Computed properties of Mo2WNi3P3 (Amm2)

This crystal was derived from WNiP (P-62m) by replacing 66.7% of the W by Mo in an ordered pattern.

Method
The DFT code relaxed the cell in r2SCAN, with the DFT code's soft PAW datasets, plane waves to 500 eV, Gaussian smearing of 0.1 eV. A copy was also relaxed with the hybrid HSE06, PBEsol and the machine-learned potential MACE-MPA-0.

Computing times, on virtual CPUs of a shared AMD EPYC server
Method | k-points | One run
r2SCAN | 6×6×8 | 86 s on 1 CPU
PBEsol | 6×6×8 | 62 s on 1 CPU
r2SCAN (second run) | 6×6×8 | 55 s on 1 CPU
HSE06 | 6×6×8 | 94 s on 6 CPUs
MACE-MPA-0 | n/a | under 1 s on 1 CPU
PBEsol+DMFT (w2dynamics) | 10×6×6 | not given
One run is the wall time to compute the 9-atom cell from scratch, at fixed geometry with those k-points, plus any analysis of its bands, orbitals and charges, which differs between methods. DMFT's k-points and times are for primitive cells, which can have fewer atoms, and one run covers its bands and all the iterations of its loop.

The properties listed below are for a state with no moment on Ni. The formation energy's elemental references include orthorhombic P. HSE06 tends to make a metal's bands too wide and its moments too large, so a GGA is often nearer to measurement. The density of states is a broadened average over interpolated bands, and can be 20% or more from the value at the Fermi level itself.

Structure
The crystal is orthorhombic (Amm2). Its primitive cell in fractional coordinates:
a, b, c = 5.795, 5.795, 3.744 Å; α, β, γ = 90°, 90°, 119.69°
P 0.9993 0.9993 0
P 0.3328 0.6672 0.5
P 0.6672 0.3328 0.5
Ni 0.7488 0.9986 0.5
Ni 0.253 0.253 0.5
Ni 0.9986 0.7488 0.5
Mo 0.4142 0.9998 0
Mo 0.9998 0.4142 0
W 0.5862 0.5862 0

Stability
At 0 K, MACE-MPA-0 finds no imaginary vibration in a supercell of 72 atoms.

Properties
Property | Method and value
Formation energy (eV/atom) | r2SCAN gives −0.507, HSE06 gives −0.538, PBEsol gives −0.601, MACE-MPA-0 gives −0.517
Volume per atom (Å³) | r2SCAN gives 12.14, HSE06 gives 11.99, PBEsol gives 12.00, MACE-MPA-0 gives 12.06
Bulk modulus (GPa) | MACE-MPA-0 gives 298
Density of states within 0.4 eV of E_F (states/eV per atom) | r2SCAN gives 0.60, HSE06 gives 0.45, PBEsol gives 0.63

It has no band gap in r2SCAN, and the states at the Fermi level are mainly Mo d and Ni d. It has none in HSE06 either. Dynamical mean-field theory (PBEsol+DMFT in w2dynamics; U = 3.2 eV and J = 0.53 eV on Mo d; U = 8.5 eV and J = 0.93 eV on Ni d; a static U of 2 eV on P p) describes the paramagnet at 600 K. Such results depend on U and J, and some true Mott insulators stay metals. The paramagnet is a Fermi liquid. It has a mass enhancement of 1.2 and no large unscreened d moment.